Relaxed structures: Cu2InGaSe4

In Cu2InGaSe4, one Ga atom in 4 was replaced by Zn, Ge or Cd. All runs used one cell of 32 atoms, in which the atoms and the lattice relaxed.

Cu2InGaSe4 (I-42m), relaxed in PBEsol (GPAW):
{"group": "I-42m", "cell": {"a": 5.699, "c": 11.27}, "sites": [["Cu", "4d", 0, 0.5, 0.25], ["Ga", "2b", 0, 0, 0.5], ["In", "2a", 0, 0, 0], ["Se", "8i", 0.2372, 0.2372, 0.3639]]}

Cu2InGaSe4 (I-42m), relaxed in GAM (VASP):
{"group": "I-42m", "cell": {"a": 5.887, "c": 11.804}, "sites": [["Cu", "4d", 0, 0.5, 0.25], ["Ga", "2b", 0, 0, 0.5], ["In", "2a", 0, 0, 0], ["Se", "8i", 0.2368, 0.2368, 0.3689]]}

Cu2InGaSe4 (I-42m), relaxed in AM05 (SIESTA):
{"group": "I-42m", "cell": {"a": 5.753, "c": 11.287}, "sites": [["Cu", "4d", 0, 0.5, 0.25], ["Ga", "2b", 0, 0, 0.5], ["In", "2a", 0, 0, 0], ["Se", "8i", 0.2364, 0.2364, 0.3635]]}

Zn substituting for Ga in Cu2InGaSe4 (I-42m), 1 in 4, relaxed in r2SCAN (VASP):
{"group": "I-4m2", "cell": {"a": 8.052, "c": 22.812}, "sites": [["Cu", "16j", 0.2483, 0.251, 0.1243], ["Ga", "2a", 0, 0, 0], ["Ga", "2c", 0, 0.5, 0.25], ["Ga", "2d", 0, 0.5, 0.75], ["In", "4e", 0, 0, 0.2518], ["In", "4f", 0, 0.5, 0.0031], ["Se", "8i", 0, 0.2361, 0.4324], ["Se", "8i", 0, 0.2374, 0.9336], ["Se", "8i", 0, 0.2617, 0.1838], ["Se", "8i", 0, 0.2657, 0.6821], ["Zn", "2b", 0, 0, 0.5]]}

Zn substituting for Ga in Cu2InGaSe4 (I-42m), 1 in 4, relaxed in PBEsol (GPAW):
{"group": "I-4m2", "cell": {"a": 8.019, "c": 22.669}, "sites": [["Cu", "16j", 0.2483, 0.2511, 0.1244], ["Ga", "2a", 0, 0, 0], ["Ga", "2c", 0, 0.5, 0.25], ["Ga", "2d", 0, 0.5, 0.75], ["In", "4e", 0, 0, 0.2517], ["In", "4f", 0, 0.5, 0.003], ["Se", "8i", 0, 0.2356, 0.4321], ["Se", "8i", 0, 0.2389, 0.9326], ["Se", "8i", 0, 0.2606, 0.1828], ["Se", "8i", 0, 0.2643, 0.6811], ["Zn", "2b", 0, 0, 0.5]]}

Zn substituting for Ga in Cu2InGaSe4 (I-42m), 1 in 4, relaxed in GAM (VASP):
{"group": "I-4m2", "cell": {"a": 8.301, "c": 23.687}, "sites": [["Cu", "16j", 0.2476, 0.2514, 0.3762], ["Ga", "2a", 0, 0, 0], ["Ga", "2c", 0, 0.5, 0.25], ["Ga", "2d", 0, 0.5, 0.75], ["In", "4e", 0, 0, 0.2513], ["In", "4f", 0, 0.5, 0.0032], ["Se", "8i", 0, 0.2381, 0.935], ["Se", "8i", 0, 0.2384, 0.4337], ["Se", "8i", 0, 0.2612, 0.1852], ["Se", "8i", 0, 0.2644, 0.6838], ["Zn", "2b", 0, 0, 0.5]]}

Zn substituting for Ga in Cu2InGaSe4 (I-42m), 1 in 4, relaxed in AM05 (SIESTA):
{"group": "I-4m2", "cell": {"a": 8.092, "c": 22.72}, "sites": [["Cu", "16j", 0.2481, 0.2505, 0.1243], ["Ga", "2a", 0, 0, 0], ["Ga", "2c", 0, 0.5, 0.25], ["Ga", "2d", 0, 0.5, 0.75], ["In", "4e", 0, 0, 0.2518], ["In", "4f", 0, 0.5, 0.0038], ["Se", "8i", 0, 0.2342, 0.4316], ["Se", "8i", 0, 0.2384, 0.9327], ["Se", "8i", 0, 0.2613, 0.1826], ["Se", "8i", 0, 0.2653, 0.6809], ["Zn", "2b", 0, 0, 0.5]]}

Ge substituting for Ga in Cu2InGaSe4 (I-42m), 1 in 4, relaxed in r2SCAN (VASP):
{"group": "I-4m2", "cell": {"a": 8.118, "c": 22.713}, "sites": [["Cu", "16j", 0.2486, 0.2488, 0.1255], ["Ga", "2a", 0, 0, 0], ["Ga", "2c", 0, 0.5, 0.25], ["Ga", "2d", 0, 0.5, 0.75], ["Ge", "2b", 0, 0, 0.5], ["In", "4e", 0, 0, 0.2515], ["In", "4f", 0, 0.5, 0.0002], ["Se", "8i", 0, 0.2361, 0.9332], ["Se", "8i", 0, 0.2444, 0.4301], ["Se", "8i", 0, 0.2622, 0.1839], ["Se", "8i", 0, 0.2657, 0.6824]]}

Ge substituting for Ga in Cu2InGaSe4 (I-42m), 1 in 4, relaxed in PBEsol (GPAW):
{"group": "I-4m2", "cell": {"a": 8.104, "c": 22.478}, "sites": [["Cu", "16j", 0.2491, 0.2497, 0.8746], ["Ga", "2a", 0, 0, 0], ["Ga", "2c", 0, 0.5, 0.25], ["Ga", "2d", 0, 0.5, 0.75], ["Ge", "2b", 0, 0, 0.5], ["In", "4e", 0, 0, 0.2504], ["In", "4f", 0, 0.5, 0.5003], ["Se", "8i", 0, 0.2368, 0.9319], ["Se", "8i", 0, 0.2424, 0.4301], ["Se", "8i", 0, 0.2622, 0.1822], ["Se", "8i", 0, 0.2632, 0.6818]]}

Ge substituting for Ga in Cu2InGaSe4 (I-42m), 1 in 4, relaxed in GAM (VASP):
{"group": "I-4m2", "cell": {"a": 8.365, "c": 23.61}, "sites": [["Cu", "16j", 0.2493, 0.2499, 0.1255], ["Ga", "2a", 0, 0, 0], ["Ga", "2c", 0, 0.5, 0.25], ["Ga", "2d", 0, 0.5, 0.75], ["Ge", "2b", 0, 0, 0.5], ["In", "4e", 0, 0, 0.2507], ["In", "4f", 0, 0.5, 0.0001], ["Se", "8i", 0, 0.237, 0.9347], ["Se", "8i", 0, 0.2439, 0.4323], ["Se", "8i", 0, 0.2622, 0.1851], ["Se", "8i", 0, 0.2642, 0.6842]]}

Ge substituting for Ga in Cu2InGaSe4 (I-42m), 1 in 4, relaxed in AM05 (SIESTA):
{"group": "I-4m2", "cell": {"a": 8.179, "c": 22.567}, "sites": [["Cu", "16j", 0.2481, 0.2489, 0.8743], ["Ga", "2a", 0, 0, 0], ["Ga", "2c", 0, 0.5, 0.25], ["Ga", "2d", 0, 0.5, 0.75], ["Ge", "2b", 0, 0, 0.5], ["In", "4e", 0, 0, 0.2513], ["In", "4f", 0, 0.5, 0.0005], ["Se", "8i", 0, 0.2368, 0.9321], ["Se", "8i", 0, 0.2451, 0.4286], ["Se", "8i", 0, 0.262, 0.1826], ["Se", "8i", 0, 0.2652, 0.6814]]}

Cd substituting for Ga in Cu2InGaSe4 (I-42m), 1 in 4, relaxed in r2SCAN (VASP):
{"group": "I-4m2", "cell": {"a": 8.094, "c": 22.93}, "sites": [["Cd", "2b", 0, 0, 0.5], ["Cu", "16j", 0.2452, 0.2457, 0.126], ["Ga", "2a", 0, 0, 0], ["Ga", "2c", 0, 0.5, 0.25], ["Ga", "2d", 0, 0.5, 0.75], ["In", "4e", 0, 0, 0.2547], ["In", "4f", 0, 0.5, 0.0039], ["Se", "8i", 0, 0.2379, 0.9342], ["Se", "8i", 0, 0.2487, 0.4271], ["Se", "8i", 0, 0.2578, 0.186], ["Se", "8i", 0, 0.2684, 0.6814]]}

Cd substituting for Ga in Cu2InGaSe4 (I-42m), 1 in 4, relaxed in PBEsol (GPAW):
{"group": "I-4m2", "cell": {"a": 8.058, "c": 22.787}, "sites": [["Cd", "2b", 0, 0, 0.5], ["Cu", "16j", 0.2457, 0.2462, 0.1259], ["Ga", "2a", 0, 0, 0], ["Ga", "2c", 0, 0.5, 0.25], ["Ga", "2d", 0, 0.5, 0.75], ["In", "4e", 0, 0, 0.2544], ["In", "4f", 0, 0.5, 0.0035], ["Se", "8i", 0, 0.2391, 0.9331], ["Se", "8i", 0, 0.2475, 0.4271], ["Se", "8i", 0, 0.2569, 0.1848], ["Se", "8i", 0, 0.2668, 0.6805]]}

Cd substituting for Ga in Cu2InGaSe4 (I-42m), 1 in 4, relaxed in GAM (VASP):
{"group": "I-4m2", "cell": {"a": 8.349, "c": 23.798}, "sites": [["Cd", "2b", 0, 0, 0.5], ["Cu", "16j", 0.2459, 0.2479, 0.1253], ["Ga", "2a", 0, 0, 0], ["Ga", "2c", 0, 0.5, 0.25], ["Ga", "2d", 0, 0.5, 0.75], ["In", "4e", 0, 0, 0.2534], ["In", "4f", 0, 0.5, 0.0041], ["Se", "8i", 0, 0.2386, 0.9356], ["Se", "8i", 0, 0.2503, 0.4288], ["Se", "8i", 0, 0.2581, 0.187], ["Se", "8i", 0, 0.2664, 0.6833]]}

Cd substituting for Ga in Cu2InGaSe4 (I-42m), 1 in 4, relaxed in AM05 (SIESTA):
{"group": "I-4m2", "cell": {"a": 8.13, "c": 22.828}, "sites": [["Cd", "2b", 0, 0, 0.5], ["Cu", "16j", 0.2456, 0.2458, 0.1258], ["Ga", "2a", 0, 0, 0], ["Ga", "2c", 0, 0.5, 0.25], ["Ga", "2d", 0, 0.5, 0.75], ["In", "4e", 0, 0, 0.2545], ["In", "4f", 0, 0.5, 0.0044], ["Se", "8i", 0, 0.2387, 0.9332], ["Se", "8i", 0, 0.246, 0.4267], ["Se", "8i", 0, 0.2577, 0.1847], ["Se", "8i", 0, 0.2678, 0.6803]]}
